Relaxed structures: Co3NiSi8

Biaxial strain was applied to Co3NiSi8 in the (100) plane. Positive strain is tensile. Indices refer to the conventional cell of the ordered crystal (C2/m). On the cubic axes of the simpler crystal in which Co and Ni aren't told apart, (100) is of the type {111}. The atoms and the rest of the lattice relaxed, so that the only stress is the imposed one.

Co3NiSi8 (C2/m), +0.8% biaxial strain in the (100) plane, relaxed in PBE (VASP):
{"group": "C2/m", "cell": {"a": 12.537, "b": 3.825, "c": 6.622, "beta": 100.19}, "sites": [["Co", "2c", 0, 0, 0.5], ["Co", "4i", 0.2496, 0, 0.2488], ["Ni", "2b", 0, 0.5, 0], ["Si", "4i", 0.0629, 0, 0.1917], ["Si", "4i", 0.0632, 0.5, 0.6836], ["Si", "4i", 0.189, 0, 0.5628], ["Si", "4i", 0.1903, 0.5, 0.0633]]}

Co3NiSi8 (C2/m), +1.6% biaxial strain in the (100) plane, relaxed in PBE (VASP):
{"group": "C2/m", "cell": {"a": 12.471, "b": 3.855, "c": 6.675, "beta": 100.32}, "sites": [["Co", "2c", 0, 0, 0.5], ["Co", "4i", 0.2496, 0, 0.2487], ["Ni", "2b", 0, 0.5, 0], ["Si", "4i", 0.0619, 0, 0.1915], ["Si", "4i", 0.0622, 0.5, 0.683], ["Si", "4i", 0.19, 0, 0.5632], ["Si", "4i", 0.1914, 0.5, 0.0638]]}

Co3NiSi8 (C2/m), +2.4% biaxial strain in the (100) plane, relaxed in PBE (VASP):
{"group": "C2/m", "cell": {"a": 12.412, "b": 3.886, "c": 6.727, "beta": 100.47}, "sites": [["Co", "2c", 0, 0, 0.5], ["Co", "4i", 0.2496, 0, 0.2487], ["Ni", "2b", 0, 0.5, 0], ["Si", "4i", 0.061, 0, 0.1913], ["Si", "4i", 0.0612, 0.5, 0.6826], ["Si", "4i", 0.1909, 0, 0.5634], ["Si", "4i", 0.1924, 0.5, 0.0641]]}

Co3NiSi8 (C2/m), +2.4% biaxial strain in the (100) plane, other dimensions held, relaxed in PBE (VASP):
{"group": "C2/m", "cell": {"a": 12.614, "b": 3.886, "c": 6.727, "beta": 100.29}, "sites": [["Co", "2c", 0, 0, 0.5], ["Co", "4i", 0.2497, 0, 0.2488], ["Ni", "2b", 0, 0.5, 0], ["Si", "4i", 0.0623, 0, 0.1918], ["Si", "4i", 0.0625, 0.5, 0.683], ["Si", "4i", 0.1897, 0, 0.5631], ["Si", "4i", 0.1912, 0.5, 0.0637]]}
